Computed properties of CoNiAu2Cu2In2 (Pmmm)

This crystal was modelled from NiAuCuIn (F-43m) by rearranging the Ni and Cu atoms into a pattern of space group P42/mmc, then making a 2 + 2 superlattice of Ni and Co (001) planes.

Method
r2SCAN: meta-GGA DFT, gave the structure
HSE06: hybrid DFT, at the r2SCAN geometry
PBEsol: plane-wave DFT, relaxed for itself

Computing times, on virtual CPUs of a shared AMD EPYC server
Method | k-points | One run
r2SCAN | 8×8×3 | 2.2 min on 4 CPUs
PBEsol | 8×8×3 | 3 min on 2 CPUs
r2SCAN (second run) | 8×8×3 | 2.6 min on 2 CPUs
HSE06 | 8×8×3 | 2.6 min on 16 CPUs
PBEsol+DMFT (w2dynamics) | 8×8×2 | not given
One run is the wall time to compute the 16-atom cell from scratch, at fixed geometry with those k-points, plus any analysis of its bands, orbitals and charges, which differs between methods. DMFT's k-points and times are for primitive cells, which can have fewer atoms, and one run covers its bands and all the iterations of its loop.

r2SCAN tends to overstate a metal's moments. HSE06 tends to make a metal's bands too wide and its moments too large, so a GGA is often nearer to measurement. The density of states is a broadened average over interpolated bands, and can be 20% or more from the value at the Fermi level itself. Bulk CoNiAu2Cu2In2 (2 + 2 superlattice) was computed with parallel spins. At its relaxed geometry under PBEsol, one antiparallel start ends about 15 meV per magnetic atom lower, so the moment, gap and stability given are not the ground state's. That test may not hold for r2SCAN, which finds much larger moments.

Structure
The crystal is orthorhombic, Pmmm (No. 47), with a = 4.086 Å, b = 4.088 Å, c = 14.462 Å. Its sites are Co 2q (0, 0, 0.3720); Ni 2q (0, 0, 0.1224); Cu 2t (1/2, 1/2, 0.3729), 2t (1/2, 1/2, 0.1228); In 2s (1/2, 0, 0.2435), 1g (0, 1/2, 1/2), 1e (0, 1/2, 0); Au 1d (1/2, 0, 1/2), 1b (1/2, 0, 0), 2r (0, 1/2, 0.2475).

Properties
Method | Formation energy (eV/atom) | Spin moment per atom (μB) | Volume per atom (Å³) | Density of states within 0.4 eV of E_F (states/eV per atom)
r2SCAN | −0.015 | 0.23 | 15.10 | 0.38
HSE06 | n/a | 0.25 | n/a | 0.27
PBEsol | −0.020 | 0.08 | 14.54 | 0.57

It has no band gap in r2SCAN, and the states at the Fermi level are mainly In p, Ni d and Co d. It has none in HSE06 either. The machine-learned potential MACE-MPA-0 has no result, as it relaxes the crystal to another structure. Dynamical mean-field theory (PBEsol+DMFT in w2dynamics; U = 7.3 eV and J = 0.88 eV on Co d; U = 8.5 eV and J = 0.93 eV on Ni d) describes the paramagnet at 600 K. Such results depend on U and J. The paramagnet is a Fermi liquid. It has a mass enhancement of 1.9 and unscreened d moments of up to 0.8 μB.